Relaxed structures: InTe

Shear strain was applied to InTe between [001] and [110]. The strain is the decrease of the right angle between them, in hundredths of a radian. Only the atoms relaxed in the strained cells.

InTe (Fm-3m), relaxed in MS1 (VASP):
{"group": "Fm-3m", "cell": {"a": 6.203}, "sites": [["In", "4a", 0, 0, 0], ["Te", "4b", 0, 0, 0.5]]}

InTe (Fm-3m), +1.5% shear strain between [001] and [110], relaxed in r2SCAN (our DFT code):
{"group": "C2/m", "cell": {"a": 7.575, "b": 4.404, "c": 4.404, "beta": 124.69}, "sites": [["In", "2a", 0, 0, 0], ["Te", "2d", 0, 0.5, 0.5]]}

InTe (Fm-3m), +1.5% shear strain between [001] and [110], relaxed in PBEsol (VASP):
{"group": "C2/m", "cell": {"a": 7.492, "b": 4.356, "c": 4.357, "beta": 124.69}, "sites": [["In", "2a", 0, 0, 0], ["Te", "2d", 0, 0.5, 0.5]]}

InTe (Fm-3m), +1.5% shear strain between [001] and [110], relaxed in MS1 (VASP):
{"group": "C2/m", "cell": {"a": 7.543, "b": 4.386, "c": 4.386, "beta": 124.69}, "sites": [["In", "2a", 0, 0, 0], ["Te", "2d", 0, 0.5, 0.5]]}

InTe (Fm-3m), +1.5% shear strain between [001] and [110], relaxed in HSE06 (our DFT code):
{"group": "C2/m", "cell": {"a": 7.567, "b": 4.4, "c": 4.4, "beta": 124.69}, "sites": [["In", "2a", 0, 0, 0], ["Te", "2d", 0, 0.5, 0.5]]}

InTe (Fm-3m), +3% shear strain between [001] and [110], relaxed in r2SCAN (our DFT code):
{"group": "C2/m", "cell": {"a": 7.521, "b": 4.404, "c": 4.405, "beta": 124.11}, "sites": [["In", "2a", 0, 0, 0], ["Te", "2d", 0, 0.5, 0.5]]}

InTe (Fm-3m), +3% shear strain between [001] and [110], relaxed in PBEsol (VASP):
{"group": "C2/m", "cell": {"a": 7.439, "b": 4.356, "c": 4.357, "beta": 124.11}, "sites": [["In", "2a", 0, 0, 0], ["Te", "2d", 0, 0.5, 0.5]]}

InTe (Fm-3m), +3% shear strain between [001] and [110], relaxed in MS1 (VASP):
{"group": "C2/m", "cell": {"a": 7.49, "b": 4.386, "c": 4.387, "beta": 124.11}, "sites": [["In", "2a", 0, 0, 0], ["Te", "2d", 0, 0.5, 0.5]]}

InTe (Fm-3m), +3% shear strain between [001] and [110], relaxed in HSE06 (our DFT code):
{"group": "C2/m", "cell": {"a": 7.513, "b": 4.4, "c": 4.4, "beta": 124.11}, "sites": [["In", "2a", 0, 0, 0], ["Te", "2d", 0, 0.5, 0.5]]}

InTe (Fm-3m), +4.5% shear strain between [001] and [110], relaxed in r2SCAN (our DFT code):
{"group": "C2/m", "cell": {"a": 7.467, "b": 4.404, "c": 4.405, "beta": 123.54}, "sites": [["In", "2a", 0, 0, 0], ["Te", "2d", 0, 0.5, 0.5]]}

InTe (Fm-3m), +4.5% shear strain between [001] and [110], relaxed in PBEsol (VASP):
{"group": "C2/m", "cell": {"a": 7.386, "b": 4.356, "c": 4.357, "beta": 123.54}, "sites": [["In", "2a", 0, 0, 0], ["Te", "2d", 0, 0.5, 0.5]]}

InTe (Fm-3m), +4.5% shear strain between [001] and [110], relaxed in PBEsol+SOC (our DFT code):
{"group": "C2/m", "cell": {"a": 7.388, "b": 4.358, "c": 4.359, "beta": 123.54}, "sites": [["In", "2a", 0, 0, 0], ["Te", "2d", 0, 0.5, 0.5]]}

InTe (Fm-3m), +4.5% shear strain between [001] and [110], relaxed in MS1 (VASP):
{"group": "C2/m", "cell": {"a": 7.436, "b": 4.386, "c": 4.387, "beta": 123.54}, "sites": [["In", "2a", 0, 0, 0], ["Te", "2d", 0, 0.5, 0.5]]}

InTe (Fm-3m), +4.5% shear strain between [001] and [110], relaxed in HSE06 (our DFT code):
{"group": "C2/m", "cell": {"a": 7.459, "b": 4.4, "c": 4.401, "beta": 123.54}, "sites": [["In", "2a", 0, 0, 0], ["Te", "2d", 0, 0.5, 0.5]]}
